Computed properties of Mg4PdZn2 (R-3m)

Mg4PdZn2 was modelled from Mg4PdAu2 (R-3m) by replacing Au by Zn.

The geometry is from r2SCAN (our DFT code, 500 eV cutoff) under symmetry constraints. Values from the hybrid HSE06 (our DFT code), the machine-learned potential PET-OMat-S and BEEF-vdW (VASP) follow a separate relaxation.

Computing times, on virtual CPUs of a shared AMD EPYC server
Method | k-points | One run
r2SCAN (our DFT code) | 9×9×9 | 55 s on 1 CPU
BEEF-vdW (VASP) | 9×9×9 | not given
r2SCAN+SOC (our DFT code) | 9×9×9 | 49 s on 2 CPUs
HSE06 (our DFT code) | 7×7×7 | 45 s on 6 CPUs
PET-OMat-S | n/a | under 1 s on 1 CPU
One run is the wall time to compute the 7-atom cell from scratch, at fixed geometry with those k-points, plus any analysis of its bands, orbitals and charges, which differs between methods.

HSE06 tends to make a metal's bands too wide and its moments too large, so a GGA is often nearer to measurement. BEEF-vdW is a GGA with nonlocal correlation for dispersion forces, fitted with surface chemistry in mind. The density of states is a broadened average over interpolated bands, and can be 20% or more from the value at the Fermi level itself.

The crystal is trigonal (R-3m). Its primitive cell in POSCAR format:
Mg4PdZn2
1.0
4.537 0 0
-2.2685 -3.9292 0
0 2.6195 -7.2494
Mg Pd Zn
4 1 2
Direct
0.8734 0.7469 0.6203
0.1266 0.2531 0.3797
0.623 0.2461 0.8691
0.377 0.7539 0.1309
0 0 0
0.7467 0.4935 0.2402
0.2533 0.5065 0.7598

Property | Method and value
Formation energy (eV/atom) | r2SCAN gives −0.244, HSE06 gives −0.269, PET-OMat-S gives −0.254, BEEF-vdW gives −0.239
Volume per atom (Å³) | r2SCAN gives 18.46, HSE06 gives 18.83, PET-OMat-S gives 18.99, BEEF-vdW gives 19.39
Bulk modulus (GPa) | PET-OMat-S gives 51
Density of states at E_F (states/eV per atom) | r2SCAN gives 0.29, HSE06 gives 0.27, BEEF-vdW gives 0.32

It has no band gap in r2SCAN, and the states at the Fermi level are mainly Mg p, Zn p and Mg s. It has none in HSE06 either.

At 0 K, PET-OMat-S finds no imaginary vibration in a supercell of 56 atoms.